Relaxed structures: TiNb4Ru5

In TiNb4Ru5, every Nb atom was replaced by Ta or W. Each began in the structure of TiNb4Ru5, and the atoms and the lattice relaxed within its symmetry.

TiNb4Ru5 (P4/mmm), unstable to distortion according to a learned potential, relaxed in vdW-DF2 (SIESTA):
{"group": "P4/mmm", "cell": {"a": 3.138, "c": 17.079}, "sites": [["Nb", "2g", 0, 0, 0.102], ["Nb", "2g", 0, 0, 0.3063], ["Ru", "1c", 0.5, 0.5, 0], ["Ru", "2h", 0.5, 0.5, 0.2035], ["Ru", "2h", 0.5, 0.5, 0.4089], ["Ti", "1b", 0, 0, 0.5]]}

TiTa4Ru5 (P4/mmm), unstable to distortion according to a learned potential, relaxed in PBEsol (VASP):
{"group": "P4/mmm", "cell": {"a": 3.032, "c": 16.533}, "sites": [["Ru", "1c", 0.5, 0.5, 0], ["Ru", "2h", 0.5, 0.5, 0.2056], ["Ru", "2h", 0.5, 0.5, 0.4078], ["Ta", "2g", 0, 0, 0.1024], ["Ta", "2g", 0, 0, 0.307], ["Ti", "1b", 0, 0, 0.5]]}

TiTa4Ru5 (P4/mmm), unstable to distortion according to a learned potential, relaxed in vdW-DF2 (SIESTA):
{"group": "P4/mmm", "cell": {"a": 3.128, "c": 17.038}, "sites": [["Ru", "1c", 0.5, 0.5, 0], ["Ru", "2h", 0.5, 0.5, 0.2054], ["Ru", "2h", 0.5, 0.5, 0.4071], ["Ta", "2g", 0, 0, 0.1023], ["Ta", "2g", 0, 0, 0.3065], ["Ti", "1b", 0, 0, 0.5]]}

TiW4Ru5 (P4/mmm), relaxed in PBEsol (VASP):
{"group": "P4/mmm", "cell": {"a": 2.851, "c": 17.812}, "sites": [["Ru", "1c", 0.5, 0.5, 0], ["Ru", "2h", 0.5, 0.5, 0.2052], ["Ru", "2h", 0.5, 0.5, 0.4102], ["Ti", "1b", 0, 0, 0.5], ["W", "2g", 0, 0, 0.1026], ["W", "2g", 0, 0, 0.3083]]}

TiW4Ru5 (P4/mmm), relaxed in vdW-DF2 (SIESTA):
{"group": "P4/mmm", "cell": {"a": 2.945, "c": 18.387}, "sites": [["Ru", "1c", 0.5, 0.5, 0], ["Ru", "2h", 0.5, 0.5, 0.2049], ["Ru", "2h", 0.5, 0.5, 0.4102], ["Ti", "1b", 0, 0, 0.5], ["W", "2g", 0, 0, 0.1026], ["W", "2g", 0, 0, 0.3082]]}

TiW4Ru5 (P4/mmm), held on the lattice of TiNb4Ru5, relaxed in r2SCAN (VASP):
{"group": "P4/mmm", "cell": {"a": 3.061, "c": 16.543}, "sites": [["Ru", "1c", 0.5, 0.5, 0], ["Ru", "2h", 0.5, 0.5, 0.2058], ["Ru", "2h", 0.5, 0.5, 0.4089], ["Ti", "1b", 0, 0, 0.5], ["W", "2g", 0, 0, 0.1023], ["W", "2g", 0, 0, 0.3074]]}

TiW4Ru5 (P4/mmm), held on the lattice of TiNb4Ru5, relaxed in PBEsol (VASP):
{"group": "P4/mmm", "cell": {"a": 3.033, "c": 16.486}, "sites": [["Ru", "1c", 0.5, 0.5, 0], ["Ru", "2h", 0.5, 0.5, 0.2057], ["Ru", "2h", 0.5, 0.5, 0.4095], ["Ti", "1b", 0, 0, 0.5], ["W", "2g", 0, 0, 0.1024], ["W", "2g", 0, 0, 0.3079]]}

TiW4Ru5 (P4/mmm), held on the lattice of TiNb4Ru5, relaxed in vdW-DF2 (SIESTA):
{"group": "P4/mmm", "cell": {"a": 3.138, "c": 17.081}, "sites": [["Ru", "1c", 0.5, 0.5, 0], ["Ru", "2h", 0.5, 0.5, 0.2043], ["Ru", "2h", 0.5, 0.5, 0.4093], ["Ti", "1b", 0, 0, 0.5], ["W", "2g", 0, 0, 0.1022], ["W", "2g", 0, 0, 0.3075]]}
